Relaxed structures: PtNiSi

In PtNiSi, every Ni atom was replaced by Co or Pd. Each began in the structure of PtNiSi, and the atoms and the lattice relaxed within its symmetry.

PtNiSi (F-43m), relaxed in PBE (VASP):
{"group": "F-43m", "cell": {"a": 5.545}, "sites": [["Ni", "4c", 0.25, 0.25, 0.25], ["Pt", "4d", 0.25, 0.25, 0.75], ["Si", "4a", 0, 0, 0]]}

PtNiSi (F-43m), relaxed in LDA (Quantum ESPRESSO):
{"group": "F-43m", "cell": {"a": 5.436}, "sites": [["Ni", "4c", 0.25, 0.25, 0.25], ["Pt", "4d", 0.25, 0.25, 0.75], ["Si", "4a", 0, 0, 0]]}

PtCoSi (F-43m), relaxed in PBE (VASP):
{"group": "F-43m", "cell": {"a": 5.51}, "sites": [["Co", "4c", 0.25, 0.25, 0.25], ["Pt", "4d", 0.25, 0.25, 0.75], ["Si", "4a", 0, 0, 0]]}

PtPdSi (F-43m), held on the lattice of PtNiSi, relaxed in PBE (VASP):
{"group": "F-43m", "cell": {"a": 5.545}, "sites": [["Pd", "4c", 0.25, 0.25, 0.25], ["Pt", "4d", 0.25, 0.25, 0.75], ["Si", "4a", 0, 0, 0]]}

PtPdSi (F-43m), held on the lattice of PtNiSi, relaxed in r2SCAN (VASP):
{"group": "F-43m", "cell": {"a": 5.5}, "sites": [["Pd", "4c", 0.25, 0.25, 0.25], ["Pt", "4d", 0.25, 0.25, 0.75], ["Si", "4a", 0, 0, 0]]}
